Relaxed structures: Ni2In

Hydrostatic pressure was applied to Ni2In. The atoms and the lattice relaxed at each pressure.

Ni2In (P63/mmc), at 1.5 GPa, relaxed in r2SCAN (VASP):
{"group": "P6_3/mmc", "cell": {"a": 4.256, "c": 5.171}, "sites": [["In", "2d", "1/3", "2/3", 0.75], ["Ni", "2a", 0, 0, 0], ["Ni", "2c", "1/3", "2/3", 0.25]]}

Ni2In (P63/mmc), at 1.5 GPa, relaxed in PBEsol (VASP):
{"group": "P6_3/mmc", "cell": {"a": 4.237, "c": 5.145}, "sites": [["In", "2d", "1/3", "2/3", 0.75], ["Ni", "2a", 0, 0, 0], ["Ni", "2c", "1/3", "2/3", 0.25]]}

Ni2In (P63/mmc), at 3 GPa, relaxed in r2SCAN (VASP):
{"group": "P6_3/mmc", "cell": {"a": 4.244, "c": 5.154}, "sites": [["In", "2d", "1/3", "2/3", 0.75], ["Ni", "2a", 0, 0, 0], ["Ni", "2c", "1/3", "2/3", 0.25]]}

Ni2In (P63/mmc), at 3 GPa, relaxed in PBEsol (VASP):
{"group": "P6_3/mmc", "cell": {"a": 4.226, "c": 5.128}, "sites": [["In", "2d", "1/3", "2/3", 0.75], ["Ni", "2a", 0, 0, 0], ["Ni", "2c", "1/3", "2/3", 0.25]]}

Ni2In (P63/mmc), at 4.5 GPa, relaxed in r2SCAN (VASP):
{"group": "P6_3/mmc", "cell": {"a": 4.233, "c": 5.137}, "sites": [["In", "2d", "1/3", "2/3", 0.75], ["Ni", "2a", 0, 0, 0], ["Ni", "2c", "1/3", "2/3", 0.25]]}

Ni2In (P63/mmc), at 4.5 GPa, relaxed in PBEsol (VASP):
{"group": "P6_3/mmc", "cell": {"a": 4.214, "c": 5.111}, "sites": [["In", "2d", "1/3", "2/3", 0.75], ["Ni", "2a", 0, 0, 0], ["Ni", "2c", "1/3", "2/3", 0.25]]}

Ni2In (P63/mmc), at 6 GPa, relaxed in r2SCAN (VASP):
{"group": "P6_3/mmc", "cell": {"a": 4.222, "c": 5.12}, "sites": [["In", "2d", "1/3", "2/3", 0.75], ["Ni", "2a", 0, 0, 0], ["Ni", "2c", "1/3", "2/3", 0.25]]}

Ni2In (P63/mmc), at 6 GPa, relaxed in PBEsol (VASP):
{"group": "P6_3/mmc", "cell": {"a": 4.203, "c": 5.095}, "sites": [["In", "2d", "1/3", "2/3", 0.75], ["Ni", "2a", 0, 0, 0], ["Ni", "2c", "1/3", "2/3", 0.25]]}
